Relaxed structures: Bi3SbTe6

One point defect at a time was put into Bi3SbTe6: Te vacancy (site 4 of 6); Bi-on-Te antisite (site 4 of 6). The perfect cell has 30 atoms. Its lattice was held, and the atoms relaxed.

Bi3SbTe6 (Cm), relaxed in PBE+D3(BJ) (Quantum ESPRESSO):
{"group": "Cm", "cell": {"a": 7.552, "b": 4.36, "c": 20.212, "beta": 97.15}, "sites": [["Bi", "2a", 0.2001, 0, 0.6002], ["Bi", "2a", 0.2993, 0.5, 0.3974], ["Bi", "2a", 0.301, 0, 0.903], ["Sb", "2a", 0.1997, 0.5, 0.1001], ["Te", "2a", 0.0016, 0, 0.0045], ["Te", "2a", 0.103, 0, 0.3101], ["Te", "2a", 0.1048, 0.5, 0.8155], ["Te", "2a", 0.3945, 0, 0.183], ["Te", "2a", 0.3964, 0.5, 0.6874], ["Te", "2a", 0.4997, 0, 0.4987]]}

A neutral Te vacancy (site 4 of 6) in Bi3SbTe6 (Cm), 30-atom cell, relaxed in PBE+D3(BJ) (Quantum ESPRESSO):
29
Lattice="6.5404 -3.7761 0 -6.5404 -3.7761 0 2.1801 -1.2587 -20.0545" pbc="T T T"
Bi -2.174 -3.78 -18.063
Bi 2.185 -3.771 -18.042
Bi 6.539 -3.783 -18.042
Te -2.143 -6.27 -16.289
Te 2.158 -6.281 -16.298
Te -0.002 -2.561 -16.289
Te 4.357 -5.023 -13.716
Te 2.168 -1.262 -13.716
Bi 0.001 -7.324 -12.117
Bi -2.01 -3.874 -12.094
Bi 1.983 -3.891 -12.117
Te 2.245 -6.331 -10.072
Te 4.292 -2.56 -10.076
Te 0.003 -2.437 -10.076
Bi -0.006 -5.031 -8.104
Bi 4.361 -5.033 -7.976
Bi 2.179 -1.261 -7.976
Te 0.004 -7.527 -6.263
Te 2.16 -3.792 -6.263
Te -2.163 -3.786 -6.246
Te 2.186 -6.297 -3.691
Te 0.002 -2.515 -3.65
Te 4.359 -2.521 -3.65
Sb 0.011 -5.041 -1.989
Sb 4.364 -5.03 -1.977
Sb 2.177 -1.264 -1.977
Te 2.187 -3.765 -0.07
Te 6.534 -3.787 -0.07
Te -2.174 -3.78 -0.046

A neutral Bi-on-Te antisite (site 4 of 6) in Bi3SbTe6 (Cm), 30-atom cell, relaxed in PBE+D3(BJ) (Quantum ESPRESSO):
30
Lattice="6.5404 -3.7761 0 -6.5404 -3.7761 0 2.1801 -1.2587 -20.0545" pbc="T T T"
Bi 0.001 -7.544 -18.114
Bi -2.165 -3.785 -18.106
Bi 2.174 -3.781 -18.114
Te 2.164 -6.284 -16.321
Te 0.007 -2.522 -16.337
Te 4.368 -2.521 -16.337
Bi 0.005 -5.038 -13.97
Te -4.363 -5.023 -13.757
Te 4.348 -5.038 -13.757
Bi -0.012 -7.499 -12.079
Bi -2.149 -3.794 -12.075
Bi 2.128 -3.792 -12.079
Te 2.177 -6.292 -9.964
Te -2.167 -6.288 -9.945
Te 0.002 -2.532 -9.945
Bi -0.001 -5.034 -8.003
Bi 4.363 -5.029 -7.95
Bi 2.177 -1.264 -7.95
Te -2.179 -3.777 -6.179
Te 2.188 -3.777 -6.185
Te 6.545 -3.783 -6.185
Te 2.186 -6.297 -3.688
Te 0.002 -2.514 -3.692
Te 4.358 -2.521 -3.692
Sb 0.004 -5.037 -2.038
Sb 4.368 -5.029 -2.022
Sb 2.179 -1.269 -2.022
Te 0.003 -7.549 -0.082
Te -2.187 -3.772 -0.068
Te 2.179 -3.78 -0.082
